RuNiAg2 (R3m)

This crystal was modelled from RuNiCu2 (R3m; itself made from Ni by substitution) by replacing Cu by Ag.

Method
The geometry is from PBE (VASP, 500 eV cutoff) under symmetry constraints. Single-point runs followed with r2SCAN (VASP). Values from the machine-learned potential MACE-MPA-0 follow a separate relaxation.

Computing times, on virtual CPUs of a shared server
Method | k-points | One run
PBE (VASP) | 17×17×17 | 1.9 min on 12 CPUs
r2SCAN (VASP) | 17×17×17 | 7.8 min on 8 CPUs
MACE-MPA-0 | n/a | under 1 s on 1 CPU
One run is the wall time to compute the 4-atom cell from scratch, at fixed geometry with those k-points, plus any analysis of its bands, orbitals and charges, which differs between methods.

The density of states is a broadened average over interpolated bands, and can be 20% or more from the value at the Fermi level itself. The properties listed below are for a state with no moment on Ni. The Fermi velocity is from interpolated bands, which at times puts it 10 to 20% too low.

Structure
The crystal is trigonal, R3m (No. 160, hexagonal axes), with a = 2.758 Å, c = 27.360 Å. Its sites are Ni 3a (0, 0, 0.4951); Ag 3a (0, 0, 0.0027), 3a (0, 0, 0.2438); Ru 3a (0, 0, 0.7583).

Stability
At 0 K, MACE-MPA-0 finds a vibration that is very soft or unstable. In PBE it is unstable against its elements.

Properties
Property | PBE | MACE-MPA-0 | r2SCAN
Formation energy (eV/atom) | 0.259 | 0.276 | n/a
Volume per atom (Å³) | 15.02 | 15.14 | n/a
Bulk modulus (GPa) | n/a | 132 | n/a
Density of states at E_F (states/eV per atom) | 1.03 | n/a | 0.93
Mean Fermi velocity (10⁵ m/s) | 3.3 | n/a | 3.5

It has no band gap in PBE, and the states at the Fermi level are mainly Ru d and Ni d.